Relaxed structures: NiSi2

One point defect at a time was put into strained NiSi2: Si vacancy; Ni-on-Si antisite; Ni vacancy. The perfect cell has 24 atoms. Its lattice was held, and the atoms relaxed.

A neutral Si vacancy in NiSi2 (I4/mmm), under -0.75% of biaxial strain in the (001) plane, 24-atom cell, relaxed in PBEsol (VASP):
{"group": "I-4m2", "cell": {"a": 7.567, "c": 10.891}, "sites": [["Ni", "8i", 0, 0.2489, 0.3754], ["Ni", "8i", 0, 0.2553, 0.8724], ["Si", "2b", 0, 0, 0.5], ["Si", "2c", 0, 0.5, 0.25], ["Si", "2d", 0, 0.5, 0.75], ["Si", "4e", 0, 0, 0.2442], ["Si", "4f", 0, 0.5, 0.5006], ["Si", "8g", 0.2437, 0.2437, 0], ["Si", "8h", 0.2494, 0.2506, 0.75]]}

A neutral Ni-on-Si antisite in NiSi2 (I4/mmm), under -0.75% of biaxial strain in the (001) plane, 24-atom cell, relaxed in PBEsol (VASP):
{"group": "I-4m2", "cell": {"a": 7.567, "c": 10.891}, "sites": [["Ni", "2a", 0, 0, 0], ["Ni", "8i", 0, 0.2496, 0.375], ["Ni", "8i", 0, 0.2605, 0.8698], ["Si", "2b", 0, 0, 0.5], ["Si", "2c", 0, 0.5, 0.25], ["Si", "2d", 0, 0.5, 0.75], ["Si", "4e", 0, 0, 0.2388], ["Si", "4f", 0, 0.5, 0.5002], ["Si", "8g", 0.2387, 0.2387, 0], ["Si", "8h", 0.2497, 0.2503, 0.75]]}

A neutral Ni vacancy in NiSi2 (I4/mmm), under -0.75% of biaxial strain in the (001) plane, 24-atom cell, relaxed in PBEsol (VASP):
{"group": "Fmm2", "cell": {"a": 10.701, "b": 10.891, "c": 10.701}, "sites": [["Ni", "4a", 0, 0, 0.4991], ["Ni", "8b", 0.25, 0.25, 0.4989], ["Ni", "8c", 0, 0.2435, 0.7545], ["Ni", "8d", 0.2433, 0, 0.2435], ["Si", "16e", 0.117, 0.124, 0.1191], ["Si", "16e", 0.1237, 0.1163, 0.879], ["Si", "16e", 0.1244, 0.126, 0.3736], ["Si", "16e", 0.1259, 0.1247, 0.6244]]}
